Orthorhombic Hf2SiGeO8 from first principles

Hf2SiGeO8 was modelled from TiSiO4 (Cmmm; itself made from SiO2 by substitution) by replacing Ti by Hf, then replacing 50% of the Si by Ge in an ordered pattern.

Method
The geometry is from PBEsol (GPAW, 800 eV cutoff) under symmetry constraints. Single-point runs followed with the hybrid HSE06@PBE (GPAW) and mBJ (VASP). Values from the machine-learned potential SevenNet-l3i5 follow a separate relaxation.

Computing times, on virtual CPUs of a shared server
Method | k-points | One run
PBEsol (GPAW) | 6×6×6 | 3.3 min on 4 CPUs
mBJ (VASP) | 6×6×6 | not given
HSE06@PBE (GPAW) | 4×4×4 | 7.3 min on 4 CPUs
SevenNet-l3i5 | n/a | 1.2 s on 1 CPU
One run is the wall time to compute the 12-atom cell from scratch, at fixed geometry with those k-points, plus any analysis of its bands, orbitals and charges, which differs between methods.

Structure
data_Hf2SiGeO8
_symmetry_space_group_name_H-M 'Immm'
_symmetry_Int_Tables_number 71
_cell_length_a 6.01
_cell_length_b 6.456
_cell_length_c 6.578
_cell_angle_alpha 90
_cell_angle_beta 90
_cell_angle_gamma 90
loop_
_atom_site_label
_atom_site_fract_x
_atom_site_fract_y
_atom_site_fract_z
O1 0.2639 0 0.3189
O2 0.5 0.2125 0
O3 0 0.2177 0
Ge1 0 0 0.5
Si1 0 0.5 0
Hf1 0.2487 0 0

Hf has 6 O at 2.04 to 2.10 Å; Si has 6 O at 1.82 to 1.85 Å; Ge has 6 O at 1.86 to 1.98 Å.

Properties
Property | Method and value
Band gap (eV) | PBEsol gives 1.53, HSE06@PBE gives 3.41, mBJ gives 3.40
Formation energy (eV/atom) | PBEsol gives −2.757, SevenNet-l3i5 gives −2.718
Volume per atom (Å³) | PBEsol gives 10.63, SevenNet-l3i5 gives 10.76
Bulk modulus (GPa) | SevenNet-l3i5 gives 225
Harmonic-mean electron mass (m_e) | mBJ gives 0.488
Harmonic-mean hole mass (m_e) | mBJ gives 2.03

In PBEsol the gap is direct in this ordered cell; the valence edge is mainly O p; the conduction edge is mainly Hf d and Ge s.

Stability
At 0 K, SevenNet-l3i5 finds no imaginary vibration at the zone centre.